Relaxed structures: RuIrNiCu

Films of RuIrNiCu with (110) faces were cut to different thicknesses. Each has the bulk's composition, and bare surfaces. Indices refer to the conventional cell of the ordered crystal (Pmm2). The in-plane lattice was held at the bulk's, and all atoms relaxed.

The (110) surface of RuIrNiCu (Pmm2), 4.4 Å film, relaxed in PBE (Quantum ESPRESSO):
8
Lattice="5.1825 0 0 0 4.5855 0 0 0 15.1784" pbc="T T F"
Cu 3.823 0.708 6.422
Ru 0.045 3.012 6.549
Ni 2.662 3.003 6.541
Ir 1.244 0.754 6.557
Ru 0.045 1.443 8.629
Ni 2.662 1.452 8.637
Ir 1.244 3.701 8.622
Cu 3.823 3.747 8.756

The (110) surface of RuIrNiCu (Pmm2), 6.5 Å film, relaxed in PBE (Quantum ESPRESSO):
12
Lattice="5.1825 0 0 0 4.5855 0 0 0 17.3568" pbc="T T F"
Cu 3.827 0.697 6.448
Ir 1.257 0.707 6.572
Ru 0.031 2.984 6.552
Ni 2.629 2.996 6.575
Ru 0.04 1.441 8.678
Ni 2.696 1.441 8.678
Ir 1.27 3.734 8.678
Cu 3.828 3.734 8.678
Ir 1.257 2.176 10.784
Ru 0.031 4.485 10.805
Ni 2.629 4.472 10.782
Cu 3.827 2.186 10.909

The (110) surface of RuIrNiCu (Pmm2), 8.7 Å film, relaxed in PBE (Quantum ESPRESSO):
16
Lattice="5.1825 0 0 0 4.5855 0 0 0 19.5352" pbc="T T F"
Cu 3.819 0.704 6.443
Ru 0.034 3.01 6.547
Ir 1.25 0.729 6.56
Ni 2.639 2.988 6.581
Ru 0.047 1.447 8.671
Ni 2.668 1.444 8.693
Ir 1.265 3.735 8.686
Cu 3.826 3.749 8.691
Cu 3.826 2.147 10.844
Ir 1.265 2.161 10.849
Ni 2.668 4.453 10.842
Ru 0.047 4.45 10.865
Ir 1.25 0.582 12.975
Ru 0.034 2.886 12.988
Ni 2.639 2.908 12.954
Cu 3.819 0.607 13.092
